Relaxed structures: SrTiO3

One point defect at a time was put into SrTiO3: O vacancy; Ti-on-Sr antisite. The perfect cell has 40 atoms. Its lattice was held, and the atoms relaxed.

A neutral O vacancy in SrTiO3 (Pm-3m), 40-atom cell, relaxed in PBEsol (VASP):
{"group": "P4/mmm", "cell": {"a": 7.792, "c": 7.792}, "sites": [["O", "1b", 0, 0, 0.5], ["O", "1c", 0.5, 0.5, 0], ["O", "1d", 0.5, 0.5, 0.5], ["O", "2e", 0, 0.5, 0.5], ["O", "2f", 0, 0.5, 0], ["O", "8s", 0, 0.2457, 0.2369], ["O", "8t", 0.2498, 0.5, 0.2511], ["Sr", "4j", 0.2572, 0.2572, 0], ["Sr", "4k", 0.2556, 0.2556, 0.5], ["Ti", "2g", 0, 0, 0.2596], ["Ti", "2h", 0.5, 0.5, 0.2508], ["Ti", "4i", 0, 0.5, 0.247]]}

A neutral Ti-on-Sr antisite in SrTiO3 (Pm-3m), 40-atom cell, spin-polarized, relaxed in PBEsol (VASP):
{"group": "Pm-3m", "cell": {"a": 7.792}, "sites": [["O", "12i", 0, 0.2449, 0.2449], ["O", "12j", 0.2481, 0.2481, 0.5], ["Sr", "1b", 0.5, 0.5, 0.5], ["Sr", "3c", 0, 0.5, 0.5], ["Sr", "3d", 0, 0, 0.5], ["Ti", "1a", 0, 0, 0], ["Ti", "8g", 0.2486, 0.2486, 0.2486]]}
